Relaxed structures: LaIn

In LaIn, every In atom was replaced by Sn or Pb. Each began in the structure of LaIn, and the atoms and the lattice relaxed within its symmetry.

LaIn (Pm-3m), relaxed in r2SCAN (our DFT code):
{"group": "Pm-3m", "cell": {"a": 3.958}, "sites": [["In", "1b", 0.5, 0.5, 0.5], ["La", "1a", 0, 0, 0]]}

LaIn (Pm-3m), relaxed in BEEF-vdW (VASP):
{"group": "Pm-3m", "cell": {"a": 3.982}, "sites": [["In", "1b", 0.5, 0.5, 0.5], ["La", "1a", 0, 0, 0]]}

LaIn (Pm-3m), relaxed in WC (GPAW):
{"group": "Pm-3m", "cell": {"a": 3.895}, "sites": [["In", "1b", 0.5, 0.5, 0.5], ["La", "1a", 0, 0, 0]]}

LaIn (Pm-3m), relaxed in r2SCAN+rVV10 (VASP):
{"group": "Pm-3m", "cell": {"a": 3.939}, "sites": [["In", "1b", 0.5, 0.5, 0.5], ["La", "1a", 0, 0, 0]]}

LaIn (Pm-3m), relaxed in HSE06 (our DFT code):
{"group": "Pm-3m", "cell": {"a": 3.952}, "sites": [["In", "1b", 0.5, 0.5, 0.5], ["La", "1a", 0, 0, 0]]}

LaIn (Pm-3m), relaxed in HSEsol+SOC (our DFT code):
{"group": "Pm-3m", "cell": {"a": 3.906}, "sites": [["In", "1b", 0.5, 0.5, 0.5], ["La", "1a", 0, 0, 0]]}

LaSn (Pm-3m), unstable to distortion according to a learned potential, relaxed in BEEF-vdW (VASP):
{"group": "Pm-3m", "cell": {"a": 3.986}, "sites": [["La", "1a", 0, 0, 0], ["Sn", "1b", 0.5, 0.5, 0.5]]}

LaSn (Pm-3m), unstable to distortion according to a learned potential, relaxed in WC (GPAW):
{"group": "Pm-3m", "cell": {"a": 3.906}, "sites": [["La", "1a", 0, 0, 0], ["Sn", "1b", 0.5, 0.5, 0.5]]}

LaSn (Pm-3m), unstable to distortion according to a learned potential, relaxed in r2SCAN+rVV10 (VASP):
{"group": "Pm-3m", "cell": {"a": 3.954}, "sites": [["La", "1a", 0, 0, 0], ["Sn", "1b", 0.5, 0.5, 0.5]]}

LaSn (Pm-3m), unstable to distortion according to a learned potential, relaxed in HSE06 (our DFT code):
{"group": "Pm-3m", "cell": {"a": 3.962}, "sites": [["La", "1a", 0, 0, 0], ["Sn", "1b", 0.5, 0.5, 0.5]]}

LaSn (Pm-3m), unstable to distortion according to a learned potential, relaxed in HSEsol+SOC (our DFT code):
{"group": "Pm-3m", "cell": {"a": 3.917}, "sites": [["La", "1a", 0, 0, 0], ["Sn", "1b", 0.5, 0.5, 0.5]]}

LaPb (Pm-3m), unstable to distortion according to a learned potential, relaxed in r2SCAN (our DFT code):
{"group": "Pm-3m", "cell": {"a": 4.024}, "sites": [["La", "1a", 0, 0, 0], ["Pb", "1b", 0.5, 0.5, 0.5]]}

LaPb (Pm-3m), unstable to distortion according to a learned potential, relaxed in PBEsol (our DFT code):
{"group": "Pm-3m", "cell": {"a": 3.958}, "sites": [["La", "1a", 0, 0, 0], ["Pb", "1b", 0.5, 0.5, 0.5]]}

LaPb (Pm-3m), unstable to distortion according to a learned potential, relaxed in BEEF-vdW (VASP):
{"group": "Pm-3m", "cell": {"a": 4.058}, "sites": [["La", "1a", 0, 0, 0], ["Pb", "1b", 0.5, 0.5, 0.5]]}

LaPb (Pm-3m), unstable to distortion according to a learned potential, relaxed in WC (GPAW):
{"group": "Pm-3m", "cell": {"a": 3.961}, "sites": [["La", "1a", 0, 0, 0], ["Pb", "1b", 0.5, 0.5, 0.5]]}

LaPb (Pm-3m), unstable to distortion according to a learned potential, relaxed in r2SCAN+rVV10 (VASP):
{"group": "Pm-3m", "cell": {"a": 4.003}, "sites": [["La", "1a", 0, 0, 0], ["Pb", "1b", 0.5, 0.5, 0.5]]}

LaPb (Pm-3m), unstable to distortion according to a learned potential, relaxed in HSE06 (our DFT code):
{"group": "Pm-3m", "cell": {"a": 4.017}, "sites": [["La", "1a", 0, 0, 0], ["Pb", "1b", 0.5, 0.5, 0.5]]}

LaPb (Pm-3m), unstable to distortion according to a learned potential, relaxed in HSEsol+SOC (our DFT code):
{"group": "Pm-3m", "cell": {"a": 3.956}, "sites": [["La", "1a", 0, 0, 0], ["Pb", "1b", 0.5, 0.5, 0.5]]}

LaPb (Pm-3m), held on the lattice of LaIn, relaxed in r2SCAN (our DFT code):
{"group": "Pm-3m", "cell": {"a": 3.958}, "sites": [["La", "1a", 0, 0, 0], ["Pb", "1b", 0.5, 0.5, 0.5]]}

LaPb (Pm-3m), held on the lattice of LaIn, relaxed in PBEsol (our DFT code):
{"group": "Pm-3m", "cell": {"a": 3.895}, "sites": [["La", "1a", 0, 0, 0], ["Pb", "1b", 0.5, 0.5, 0.5]]}

LaPb (Pm-3m), held on the lattice of LaIn, relaxed in BEEF-vdW (VASP):
{"group": "Pm-3m", "cell": {"a": 3.982}, "sites": [["La", "1a", 0, 0, 0], ["Pb", "1b", 0.5, 0.5, 0.5]]}

LaPb (Pm-3m), held on the lattice of LaIn, relaxed in WC (GPAW):
{"group": "Pm-3m", "cell": {"a": 3.895}, "sites": [["La", "1a", 0, 0, 0], ["Pb", "1b", 0.5, 0.5, 0.5]]}

LaPb (Pm-3m), held on the lattice of LaIn, relaxed in r2SCAN+rVV10 (VASP):
{"group": "Pm-3m", "cell": {"a": 3.939}, "sites": [["La", "1a", 0, 0, 0], ["Pb", "1b", 0.5, 0.5, 0.5]]}

LaPb (Pm-3m), held on the lattice of LaIn, relaxed in HSE06 (our DFT code):
{"group": "Pm-3m", "cell": {"a": 3.952}, "sites": [["La", "1a", 0, 0, 0], ["Pb", "1b", 0.5, 0.5, 0.5]]}

LaPb (Pm-3m), held on the lattice of LaIn, relaxed in HSEsol+SOC (our DFT code):
{"group": "Pm-3m", "cell": {"a": 3.906}, "sites": [["La", "1a", 0, 0, 0], ["Pb", "1b", 0.5, 0.5, 0.5]]}
